Relaxed structures: Ba2TaSnO6

The amount of K in Ba2TaSnO6 was varied, by putting it in place of one Ba atom in cells of 40 and 20 atoms. In each cell the atoms and the lattice relaxed.

K substituting for Ba in Ba2TaSnO6 (P4/mmm), 12.5% K, relaxed in r2SCAN (VASP):
{"group": "I4mm", "cell": {"a": 8.265, "c": 16.71}, "sites": [["Ba", "2a", 0, 0, 0.1224], ["Ba", "2a", 0, 0, 0.6227], ["Ba", "2a", 0, 0, 0.8761], ["Ba", "4b", 0, 0.5, 0.123], ["Ba", "4b", 0, 0.5, 0.3767], ["K", "2a", 0, 0, 0.3768], ["O", "8c", 0.247, 0.247, 0.8676], ["O", "8c", 0.2494, 0.2494, 0.1325], ["O", "8d", 0, 0.249, 0.9996], ["O", "8d", 0, 0.2508, 0.7496], ["O", "8d", 0, 0.2512, 0.2492], ["O", "8d", 0, 0.2549, 0.503], ["Sn", "8c", 0.2486, 0.2486, 0.4986], ["Ta", "8c", 0.2482, 0.2482, 0.2504]]}

K substituting for Ba in Ba2TaSnO6 (P4/mmm), 12.5% K, relaxed in PBEsol (VASP):
{"group": "I4mm", "cell": {"a": 8.236, "c": 16.699}, "sites": [["Ba", "2a", 0, 0, 0.1218], ["Ba", "2a", 0, 0, 0.6221], ["Ba", "2a", 0, 0, 0.8769], ["Ba", "4b", 0, 0.5, 0.1225], ["Ba", "4b", 0, 0.5, 0.3773], ["K", "2a", 0, 0, 0.3768], ["O", "8c", 0.2461, 0.2461, 0.8671], ["O", "8c", 0.249, 0.249, 0.1328], ["O", "8d", 0, 0.2487, 0.9996], ["O", "8d", 0, 0.2506, 0.7492], ["O", "8d", 0, 0.2516, 0.2493], ["O", "8d", 0, 0.2559, 0.5038], ["Sn", "8c", 0.2487, 0.2487, 0.4988], ["Ta", "8c", 0.2486, 0.2486, 0.2502]]}

K substituting for Ba in Ba2TaSnO6 (P4/mmm), 25% K, relaxed in r2SCAN (VASP):
{"group": "I4mm", "cell": {"a": 5.808, "c": 16.528}, "sites": [["Ba", "2a", 0, 0, 0.3712], ["Ba", "2a", 0, 0, 0.6267], ["Ba", "2a", 0, 0, 0.8744], ["K", "2a", 0, 0, 0.1263], ["O", "4b", 0, 0.5, 0.1191], ["O", "4b", 0, 0.5, 0.3808], ["O", "8c", 0.2464, 0.2464, 0.7522], ["O", "8c", 0.2478, 0.2478, 0.4987], ["Sn", "4b", 0, 0.5, 0.2479], ["Ta", "4b", 0, 0.5, 0.001]]}

K substituting for Ba in Ba2TaSnO6 (P4/mmm), 25% K, relaxed in PBEsol (VASP):
{"group": "I4mm", "cell": {"a": 5.79, "c": 16.531}, "sites": [["Ba", "2a", 0, 0, 0.3709], ["Ba", "2a", 0, 0, 0.627], ["Ba", "2a", 0, 0, 0.8736], ["K", "2a", 0, 0, 0.1265], ["O", "4b", 0, 0.5, 0.1185], ["O", "4b", 0, 0.5, 0.3812], ["O", "8c", 0.2457, 0.2457, 0.7529], ["O", "8c", 0.2475, 0.2475, 0.4986], ["Sn", "4b", 0, 0.5, 0.2478], ["Ta", "4b", 0, 0.5, 0.0006]]}
